Relaxed structures: Li2TaSbO6

One point defect at a time was put into Li2TaSbO6: Li vacancy (site 1 of 2); Sb vacancy. The perfect cell has 40 atoms. Its lattice was held, and the atoms relaxed.

A neutral Li vacancy (site 1 of 2) in Li2TaSbO6 (R3), 40-atom cell, spin-polarized, relaxed in PBEsol (VASP):
{"group": "R3", "cell": {"a": 10.282, "c": 13.688}, "sites": [["Li", "3a", 0, 0, 0.2262], ["Li", "9b", 0.1663, 0.3359, 0.5557], ["Li", "9b", 0.1663, 0.3355, 0.0529], ["O", "9b", 0.0212, 0.6691, 0.4279], ["O", "9b", 0.022, 0.3508, 0.9296], ["O", "9b", 0.0225, 0.8499, 0.9294], ["O", "9b", 0.0247, 0.1707, 0.4279], ["O", "9b", 0.1424, 0.4681, 0.4309], ["O", "9b", 0.1507, 0.6733, 0.9292], ["O", "9b", 0.1609, 0.0165, 0.096], ["O", "9b", 0.1659, 0.1495, 0.5908], ["Sb", "3a", 0, 0, 0.0055], ["Sb", "9b", 0.1656, 0.8309, 0.338], ["Ta", "3a", 0, 0, 0.508], ["Ta", "9b", 0.0018, 0.4996, 0.5037]]}

A neutral Sb vacancy in Li2TaSbO6 (R3), 40-atom cell, spin-polarized, relaxed in PBEsol (VASP):
{"group": "R3", "cell": {"a": 10.282, "c": 13.688}, "sites": [["Li", "3a", 0, 0, 0.1751], ["Li", "3a", 0, 0, 0.7159], ["Li", "9b", 0.0108, 0.5018, 0.2262], ["Li", "9b", 0.0148, 0.5039, 0.7149], ["O", "9b", 0.0033, 0.6867, 0.756], ["O", "9b", 0.0179, 0.796, 0.9381], ["O", "9b", 0.0191, 0.3446, 0.9356], ["O", "9b", 0.0261, 0.175, 0.43], ["O", "9b", 0.1491, 0.6699, 0.9266], ["O", "9b", 0.1592, 0.1394, 0.5953], ["O", "9b", 0.1599, 0.4807, 0.4353], ["O", "9b", 0.1654, 0.0127, 0.1021], ["Sb", "9b", 0.1662, 0.8314, 0.3386], ["Ta", "3a", 0, 0, 0.5015], ["Ta", "9b", 0.1584, 0.3389, 0.8337]]}
